Relaxed structures: Mg5S4Se

Films of Mg5S4Se with (100) faces were cut to different thicknesses. Each has the bulk's composition, and bare surfaces. Indices refer to the conventional cell of the ordered crystal (I4/mmm). On the cubic axes of the simpler crystal in which S and Se aren't told apart, (100) is of the type {110}. The in-plane lattice was held at the bulk's, and all atoms relaxed.

Mg5S4Se (I4/mmm), relaxed in HSE06 (our DFT code):
{"group": "I4/mmm", "cell": {"a": 3.716, "c": 26.227}, "sites": [["Mg", "2a", 0, 0, 0], ["Mg", "4e", 0, 0, 0.2003], ["Mg", "4e", 0, 0, 0.3963], ["S", "4e", 0, 0, 0.1018], ["S", "4e", 0, 0, 0.2989], ["Se", "2b", 0, 0, 0.5]]}

Mg5S4Se (I4/mmm), relaxed in SG4 (VASP):
{"group": "I4/mmm", "cell": {"a": 3.695, "c": 26.072}, "sites": [["Mg", "2a", 0, 0, 0], ["Mg", "4e", 0, 0, 0.2001], ["Mg", "4e", 0, 0, 0.3964], ["S", "4e", 0, 0, 0.1015], ["S", "4e", 0, 0, 0.2988], ["Se", "2b", 0, 0, 0.5]]}

The (100) surface of Mg5S4Se (I4/mmm), 3.7 Å film, relaxed in HSE06 (our DFT code):
20
Lattice="26.2249 0 0 0 3.7161 0 0 0 14.852" pbc="T T F"
Se 0 1.858 6.122
S 5.276 1.858 6.37
S 20.949 1.858 6.37
S 10.484 1.858 6.456
S 15.74 1.858 6.456
Mg 2.685 1.858 6.911
Mg 23.54 1.858 6.911
Mg 7.866 1.858 6.996
Mg 18.359 1.858 6.996
Mg 13.112 1.858 7.07
Mg 0 0 7.782
Mg 5.247 0 7.856
Mg 10.427 0 7.941
Mg 15.797 0 7.941
Mg 20.978 0 7.856
S 2.628 0 8.396
S 23.597 0 8.396
S 7.836 0 8.482
S 18.389 0 8.482
Se 13.112 0 8.73

The (100) surface of Mg5S4Se (I4/mmm), 3.7 Å film, relaxed in PBEsol (VASP):
20
Lattice="26.1489 0 0 0 3.7054 0 0 0 14.852" pbc="T T F"
Se 0 1.853 6.12
S 5.261 1.853 6.362
S 10.453 1.853 6.442
S 15.696 1.853 6.442
S 20.888 1.853 6.362
Mg 2.677 1.853 6.907
Mg 23.472 1.853 6.907
Mg 7.843 1.853 6.987
Mg 18.306 1.853 6.987
Mg 13.074 1.853 7.055
Mg 0 0 7.797
Mg 5.232 0 7.865
Mg 10.397 0 7.945
Mg 15.752 0 7.945
Mg 20.917 0 7.865
S 2.621 0 8.409
S 23.528 0 8.409
S 7.814 0 8.49
S 18.335 0 8.49
Se 13.074 0 8.732

The (100) surface of Mg5S4Se (I4/mmm), 3.7 Å film, relaxed in r2SCAN (our DFT code):
20
Lattice="26.2682 0 0 0 3.7216 0 0 0 14.852" pbc="T T F"
Se 0 1.861 6.132
S 5.284 1.861 6.374
S 20.984 1.861 6.374
S 10.501 1.861 6.458
S 15.767 1.861 6.458
Mg 2.689 1.861 6.908
Mg 23.579 1.861 6.908
Mg 7.879 1.861 6.991
Mg 18.389 1.861 6.991
Mg 13.134 1.861 7.063
Mg 0 0 7.789
Mg 5.255 0 7.861
Mg 10.445 0 7.944
Mg 15.823 0 7.944
Mg 21.013 0 7.861
S 2.633 0 8.394
S 23.635 0 8.394
S 7.85 0 8.478
S 18.419 0 8.478
Se 13.134 0 8.72

The (100) surface of Mg5S4Se (I4/mmm), 3.7 Å film, relaxed in LDA (our DFT code):
20
Lattice="25.8928 0 0 0 3.6692 0 0 0 14.852" pbc="T T F"
Se 0 1.835 6.143
S 5.21 1.835 6.381
S 20.683 1.835 6.381
S 10.352 1.835 6.465
S 15.541 1.835 6.465
Mg 2.651 1.835 6.891
Mg 23.242 1.835 6.891
Mg 7.767 1.835 6.975
Mg 12.946 1.835 7.045
Mg 18.126 1.835 6.975
Mg 0 0 7.807
Mg 5.179 0 7.877
Mg 20.714 0 7.877
Mg 10.296 0 7.961
Mg 15.597 0 7.961
S 2.594 0 8.387
S 23.299 0 8.387
S 7.737 0 8.471
S 18.156 0 8.471
Se 12.946 0 8.709

The (100) surface of Mg5S4Se (I4/mmm), 3.7 Å film, relaxed in SG4 (VASP):
20
Lattice="26.074 0 0 0 3.6955 0 0 0 14.852" pbc="T T F"
Se 0 1.848 6.1
S 5.246 1.848 6.348
S 20.828 1.848 6.348
S 10.425 1.848 6.433
S 15.649 1.848 6.433
Mg 2.668 1.848 6.912
Mg 23.406 1.848 6.912
Mg 7.821 1.848 6.996
Mg 18.253 1.848 6.996
Mg 13.037 1.848 7.068
Mg 0 0 7.784
Mg 5.216 0 7.856
Mg 10.369 0 7.94
Mg 15.705 0 7.94
Mg 20.858 0 7.856
S 2.612 0 8.419
S 23.462 0 8.419
S 7.791 0 8.504
S 18.283 0 8.504
Se 13.037 0 8.752

The (100) surface of Mg5S4Se (I4/mmm), 5.6 Å film, relaxed in HSE06 (our DFT code):
30
Lattice="26.2249 0 0 0 3.7161 0 0 0 16.704" pbc="T T F"
Se 0 1.858 6.384
S 5.299 1.858 6.51
S 10.471 1.858 6.495
S 15.754 1.858 6.495
S 20.926 1.858 6.51
Mg 13.112 1.858 6.605
Mg 2.738 1.858 6.699
Mg 7.89 1.858 6.698
Mg 18.334 1.858 6.698
Mg 23.487 1.858 6.699
Mg 0 0 8.352
S 2.663 0 8.352
Mg 5.279 0 8.352
S 7.878 0 8.352
Mg 10.447 0 8.352
Se 13.112 0 8.352
Mg 15.778 0 8.352
S 18.347 0 8.352
Mg 20.945 0 8.352
S 23.562 0 8.352
Mg 2.738 1.858 10.005
Mg 7.89 1.858 10.006
Mg 18.334 1.858 10.006
Mg 23.487 1.858 10.005
Mg 13.112 1.858 10.099
S 5.299 1.858 10.194
S 10.471 1.858 10.209
S 15.754 1.858 10.209
S 20.926 1.858 10.194
Se 0 1.858 10.32

The (100) surface of Mg5S4Se (I4/mmm), 5.6 Å film, relaxed in PBEsol (VASP):
30
Lattice="26.1489 0 0 0 3.7054 0 0 0 16.704" pbc="T T F"
Se 0 1.853 6.377
S 5.283 1.853 6.512
S 10.44 1.853 6.497
S 15.709 1.853 6.497
S 20.866 1.853 6.512
Mg 13.074 1.853 6.593
Mg 2.741 1.853 6.69
Mg 7.873 1.853 6.69
Mg 18.276 1.853 6.69
Mg 23.408 1.853 6.69
Mg 0 0 8.352
S 2.642 0 8.352
Mg 5.262 0 8.352
S 7.85 0 8.352
Mg 10.416 0 8.352
Se 13.074 0 8.352
Mg 15.733 0 8.352
S 18.299 0 8.352
Mg 20.887 0 8.352
S 23.507 0 8.352
Mg 2.741 1.853 10.014
Mg 7.873 1.853 10.014
Mg 18.276 1.853 10.014
Mg 23.408 1.853 10.014
Mg 13.074 1.853 10.111
S 5.283 1.853 10.192
S 10.44 1.853 10.207
S 15.709 1.853 10.207
S 20.866 1.853 10.192
Se 0 1.853 10.327

The (100) surface of Mg5S4Se (I4/mmm), 5.6 Å film, relaxed in r2SCAN (our DFT code):
30
Lattice="26.2682 0 0 0 3.7216 0 0 0 16.704" pbc="T T F"
Se 0 1.861 6.385
S 5.305 1.861 6.508
S 10.487 1.861 6.494
S 15.782 1.861 6.494
S 20.963 1.861 6.508
Mg 13.134 1.861 6.603
Mg 2.738 1.861 6.694
Mg 7.901 1.861 6.693
Mg 18.367 1.861 6.693
Mg 23.53 1.861 6.694
Mg 0 0 8.352
S 2.667 0 8.352
Mg 5.287 0 8.352
S 7.889 0 8.352
Mg 10.464 0 8.352
Se 13.134 0 8.352
Mg 15.805 0 8.352
S 18.379 0 8.352
Mg 20.981 0 8.352
S 23.602 0 8.352
Mg 2.738 1.861 10.01
Mg 7.901 1.861 10.011
Mg 18.367 1.861 10.011
Mg 23.53 1.861 10.01
Mg 13.134 1.861 10.101
S 5.305 1.861 10.196
S 10.487 1.861 10.21
S 15.782 1.861 10.21
S 20.963 1.861 10.196
Se 0 1.861 10.319

The (100) surface of Mg5S4Se (I4/mmm), 5.6 Å film, relaxed in LDA (our DFT code):
30
Lattice="25.8928 0 0 0 3.6692 0 0 0 16.704" pbc="T T F"
Se 0 1.835 6.403
S 5.23 1.835 6.534
S 10.339 1.835 6.52
S 15.553 1.835 6.52
S 20.662 1.835 6.534
Mg 12.946 1.835 6.604
Mg 2.709 1.835 6.699
Mg 7.794 1.835 6.699
Mg 18.098 1.835 6.699
Mg 23.184 1.835 6.699
Mg 0 0 8.352
S 2.616 0 8.352
Mg 5.21 0 8.352
S 7.774 0 8.352
Mg 10.315 0 8.352
Se 12.946 0 8.352
Mg 15.578 0 8.352
S 18.119 0 8.352
Mg 20.683 0 8.352
S 23.277 0 8.352
Mg 2.709 1.835 10.005
Mg 7.794 1.835 10.005
Mg 18.098 1.835 10.005
Mg 23.184 1.835 10.005
Mg 12.946 1.835 10.1
S 5.23 1.835 10.17
S 10.339 1.835 10.184
S 15.553 1.835 10.184
S 20.662 1.835 10.17
Se 0 1.835 10.301

The (100) surface of Mg5S4Se (I4/mmm), 5.6 Å film, relaxed in SG4 (VASP):
30
Lattice="26.074 0 0 0 3.6955 0 0 0 16.704" pbc="T T F"
Se 0 1.848 6.376
S 5.268 1.848 6.509
S 10.411 1.848 6.495
S 15.663 1.848 6.495
S 20.806 1.848 6.509
Mg 13.037 1.848 6.596
Mg 2.726 1.848 6.695
Mg 7.847 1.848 6.696
Mg 18.227 1.848 6.696
Mg 23.348 1.848 6.695
Mg 0 0 8.352
S 2.635 0 8.352
Mg 5.245 0 8.352
S 7.828 0 8.352
Mg 10.386 0 8.352
Se 13.037 0 8.352
Mg 15.688 0 8.352
S 18.246 0 8.352
Mg 20.829 0 8.352
S 23.439 0 8.352
Mg 2.726 1.848 10.008
Mg 7.847 1.848 10.008
Mg 18.227 1.848 10.008
Mg 23.348 1.848 10.008
Mg 13.037 1.848 10.108
S 5.268 1.848 10.195
S 10.411 1.848 10.209
S 15.663 1.848 10.209
S 20.806 1.848 10.195
Se 0 1.848 10.328

The (100) surface of Mg5S4Se (I4/mmm), 7.4 Å film, relaxed in HSE06 (our DFT code):
40
Lattice="26.2249 0 0 0 3.7161 0 0 0 18.556" pbc="T T F"
Se 0 1.858 6.15
S 5.315 1.858 6.413
S 20.91 1.858 6.413
S 10.475 1.858 6.471
S 15.75 1.858 6.471
Mg 2.731 1.858 6.765
Mg 7.881 1.858 6.849
Mg 13.112 1.858 6.806
Mg 18.344 1.858 6.849
Mg 23.494 1.858 6.765
Mg 0 0 7.924
Mg 5.265 0 8.054
Mg 10.435 0 8.113
Mg 15.79 0 8.113
Mg 20.96 0 8.054
S 2.66 0 8.316
S 23.565 0 8.316
S 7.866 0 8.419
S 18.359 0 8.419
Se 13.112 0 8.507
Se 0 1.858 10.049
S 5.247 1.858 10.137
S 20.978 1.858 10.137
S 10.452 1.858 10.24
S 15.773 1.858 10.24
Mg 2.678 1.858 10.443
Mg 23.547 1.858 10.443
Mg 7.848 1.858 10.502
Mg 18.377 1.858 10.502
Mg 13.112 1.858 10.632
Mg 0 0 11.75
Mg 5.232 0 11.707
Mg 20.993 0 11.707
Mg 10.382 0 11.791
Mg 15.843 0 11.791
S 2.638 0 12.085
S 7.797 0 12.143
S 18.428 0 12.143
S 23.587 0 12.085
Se 13.112 0 12.406

The (100) surface of Mg5S4Se (I4/mmm), 7.4 Å film, relaxed in PBEsol (VASP):
40
Lattice="26.1489 0 0 0 3.7054 0 0 0 18.556" pbc="T T F"
Se 0 1.853 6.161
S 5.295 1.853 6.424
S 20.854 1.853 6.424
S 10.441 1.853 6.476
S 15.708 1.853 6.476
Mg 2.721 1.853 6.773
Mg 7.858 1.853 6.849
Mg 13.074 1.853 6.797
Mg 18.291 1.853 6.849
Mg 23.427 1.853 6.773
Mg 0 0 7.947
Mg 5.247 0 8.078
Mg 10.404 0 8.131
Mg 15.744 0 8.131
Mg 20.902 0 8.078
S 2.646 0 8.343
S 23.503 0 8.343
S 7.84 0 8.438
S 18.309 0 8.438
Se 13.074 0 8.514
Se 0 1.853 10.042
S 5.234 1.853 10.118
S 20.915 1.853 10.118
S 10.428 1.853 10.213
S 15.721 1.853 10.213
Mg 2.67 1.853 10.425
Mg 23.479 1.853 10.425
Mg 7.827 1.853 10.478
Mg 18.322 1.853 10.478
Mg 13.074 1.853 10.609
Mg 5.216 0 11.707
Mg 20.933 0 11.707
Mg 0 0 11.759
Mg 10.353 0 11.783
Mg 15.796 0 11.783
S 2.633 0 12.08
S 7.779 0 12.132
S 18.37 0 12.132
S 23.515 0 12.08
Se 13.074 0 12.395

The (100) surface of Mg5S4Se (I4/mmm), 7.4 Å film, relaxed in r2SCAN (our DFT code):
40
Lattice="26.2682 0 0 0 3.7216 0 0 0 18.556" pbc="T T F"
Se 0 1.861 6.164
S 5.321 1.861 6.417
S 20.947 1.861 6.417
S 10.49 1.861 6.472
S 15.778 1.861 6.472
Mg 2.734 1.861 6.758
Mg 7.893 1.861 6.84
Mg 13.134 1.861 6.795
Mg 18.375 1.861 6.84
Mg 23.535 1.861 6.758
Mg 0 0 7.939
Mg 5.274 0 8.062
Mg 10.452 0 8.118
Mg 15.816 0 8.118
Mg 20.995 0 8.062
S 2.665 0 8.315
S 23.603 0 8.315
S 7.878 0 8.415
S 18.39 0 8.415
Se 13.134 0 8.495
Se 0 1.861 10.061
S 5.256 1.861 10.141
S 21.012 1.861 10.141
S 10.469 1.861 10.241
S 15.799 1.861 10.241
Mg 2.682 1.861 10.438
Mg 23.586 1.861 10.438
Mg 7.861 1.861 10.494
Mg 18.408 1.861 10.494
Mg 13.134 1.861 10.617
Mg 5.241 0 11.716
Mg 21.027 0 11.716
Mg 0 0 11.761
Mg 10.401 0 11.798
Mg 15.868 0 11.798
S 2.644 0 12.084
S 7.813 0 12.139
S 18.456 0 12.139
S 23.625 0 12.084
Se 13.134 0 12.392

The (100) surface of Mg5S4Se (I4/mmm), 7.4 Å film, relaxed in LDA (our DFT code):
40
Lattice="25.8928 0 0 0 3.6692 0 0 0 18.556" pbc="T T F"
Se 0 1.835 6.206
S 5.243 1.835 6.462
S 10.34 1.835 6.517
S 15.552 1.835 6.517
S 20.65 1.835 6.462
Mg 2.693 1.835 6.782
Mg 12.946 1.835 6.811
Mg 23.2 1.835 6.782
Mg 7.783 1.835 6.861
Mg 18.11 1.835 6.861
Mg 0 0 7.976
Mg 5.196 0 8.105
Mg 20.697 0 8.105
Mg 10.304 0 8.161
Mg 15.589 0 8.161
S 2.619 0 8.349
S 23.274 0 8.349
S 7.763 0 8.444
S 18.129 0 8.444
Se 12.946 0 8.517
Se 0 1.835 10.039
S 5.183 1.835 10.112
S 20.71 1.835 10.112
S 10.327 1.835 10.207
S 15.565 1.835 10.207
Mg 2.643 1.835 10.395
Mg 23.25 1.835 10.395
Mg 7.751 1.835 10.451
Mg 18.142 1.835 10.451
Mg 12.946 1.835 10.58
Mg 0 0 11.745
Mg 5.163 0 11.695
Mg 20.729 0 11.695
Mg 10.253 0 11.773
Mg 15.639 0 11.773
S 2.606 0 12.039
S 23.287 0 12.039
S 7.704 0 12.094
S 18.189 0 12.094
Se 12.946 0 12.35

The (100) surface of Mg5S4Se (I4/mmm), 7.4 Å film, relaxed in SG4 (VASP):
40
Lattice="26.074 0 0 0 3.6955 0 0 0 18.556" pbc="T T F"
Se 0 1.848 6.147
S 5.282 1.848 6.419
S 20.792 1.848 6.419
S 10.412 1.848 6.476
S 15.662 1.848 6.476
Mg 2.714 1.848 6.784
Mg 13.037 1.848 6.814
Mg 23.36 1.848 6.784
Mg 7.838 1.848 6.864
Mg 18.236 1.848 6.864
Mg 0 0 7.939
Mg 5.233 0 8.078
Mg 10.375 0 8.135
Mg 15.699 0 8.135
Mg 20.841 0 8.078
S 2.637 0 8.354
S 23.437 0 8.354
S 7.818 0 8.453
Se 13.037 0 8.534
S 18.256 0 8.453
Se 0 1.848 10.022
S 5.219 1.848 10.103
S 20.855 1.848 10.103
S 10.4 1.848 10.202
S 15.674 1.848 10.202
Mg 2.662 1.848 10.421
Mg 23.412 1.848 10.421
Mg 7.804 1.848 10.478
Mg 18.27 1.848 10.478
Mg 13.037 1.848 10.617
Mg 0 0 11.742
Mg 5.199 0 11.692
Mg 20.875 0 11.692
Mg 10.323 0 11.772
Mg 15.751 0 11.772
S 2.625 0 12.08
S 7.755 0 12.137
S 18.319 0 12.137
S 23.449 0 12.08
Se 13.037 0 12.409
